Relaxed structures: InGaSe2

In InGaSe2, every Se atom was replaced by S or Te. Each began in the structure of InGaSe2, and the atoms and the lattice relaxed within its symmetry.

InGaS2 (P3m1), relaxed in r2SCAN+D3(BJ) (VASP):
{"group": "P3m1", "cell": {"a": 3.717, "c": 23.874}, "sites": [["Ga", "1a", 0, 0, 0.8942], ["Ga", "1a", 0, 0, 0.9963], ["Ga", "1b", "1/3", "2/3", 0.3308], ["In", "1b", "1/3", "2/3", 0.2212], ["In", "1c", "2/3", "1/3", 0.5549], ["In", "1c", "2/3", "1/3", 0.6714], ["S", "1a", 0, 0, 0.1686], ["S", "1a", 0, 0, 0.3731], ["S", "1b", "1/3", "2/3", 0.5022], ["S", "1b", "1/3", "2/3", 0.7239], ["S", "1c", "2/3", "1/3", 0.0382], ["S", "1c", "2/3", "1/3", 0.8521]]}

InGaS2 (P3m1), relaxed in rev-vdW-DF2 (VASP):
{"group": "P3m1", "cell": {"a": 3.743, "c": 23.803}, "sites": [["Ga", "1a", 0, 0, 0.894], ["Ga", "1a", 0, 0, 0.9973], ["Ga", "1b", "1/3", "2/3", 0.331], ["In", "1b", "1/3", "2/3", 0.2203], ["In", "1c", "2/3", "1/3", 0.5543], ["In", "1c", "2/3", "1/3", 0.6718], ["S", "1a", 0, 0, 0.1668], ["S", "1a", 0, 0, 0.3743], ["S", "1b", "1/3", "2/3", 0.5007], ["S", "1b", "1/3", "2/3", 0.7253], ["S", "1c", "2/3", "1/3", 0.0402], ["S", "1c", "2/3", "1/3", 0.8509]]}

InGaTe2 (P3m1), relaxed in r2SCAN+D3(BJ) (VASP):
{"group": "P3m1", "cell": {"a": 4.19, "c": 26.08}, "sites": [["Ga", "1a", 0, 0, 0.8985], ["Ga", "1a", 0, 0, 0.9918], ["Ga", "1b", "1/3", "2/3", 0.3258], ["In", "1b", "1/3", "2/3", 0.2258], ["In", "1c", "2/3", "1/3", 0.5598], ["In", "1c", "2/3", "1/3", 0.6661], ["Te", "1a", 0, 0, 0.1706], ["Te", "1a", 0, 0, 0.3723], ["Te", "1b", "1/3", "2/3", 0.5044], ["Te", "1b", "1/3", "2/3", 0.7215], ["Te", "1c", "2/3", "1/3", 0.0379], ["Te", "1c", "2/3", "1/3", 0.8525]]}

InGaS2 (P3m1), held on the lattice of InGaSe2, relaxed in r2SCAN+D3(BJ) (VASP):
{"group": "P3m1", "cell": {"a": 3.882, "c": 24.753}, "sites": [["Ga", "1a", 0, 0, 0.8952], ["Ga", "1a", 0, 0, 0.9944], ["Ga", "1b", "1/3", "2/3", 0.3297], ["In", "1b", "1/3", "2/3", 0.2232], ["In", "1c", "2/3", "1/3", 0.556], ["In", "1c", "2/3", "1/3", 0.6694], ["S", "1a", 0, 0, 0.1761], ["S", "1a", 0, 0, 0.368], ["S", "1b", "1/3", "2/3", 0.5087], ["S", "1b", "1/3", "2/3", 0.7167], ["S", "1c", "2/3", "1/3", 0.0321], ["S", "1c", "2/3", "1/3", 0.8574]]}

InGaS2 (P3m1), held on the lattice of InGaSe2, relaxed in rev-vdW-DF2 (VASP):
{"group": "P3m1", "cell": {"a": 3.92, "c": 24.612}, "sites": [["Ga", "1a", 0, 0, 0.8948], ["Ga", "1a", 0, 0, 0.9957], ["Ga", "1b", "1/3", "2/3", 0.3302], ["In", "1b", "1/3", "2/3", 0.2221], ["In", "1c", "2/3", "1/3", 0.5551], ["In", "1c", "2/3", "1/3", 0.67], ["S", "1a", 0, 0, 0.1741], ["S", "1a", 0, 0, 0.3694], ["S", "1b", "1/3", "2/3", 0.5069], ["S", "1b", "1/3", "2/3", 0.7182], ["S", "1c", "2/3", "1/3", 0.0343], ["S", "1c", "2/3", "1/3", 0.856]]}
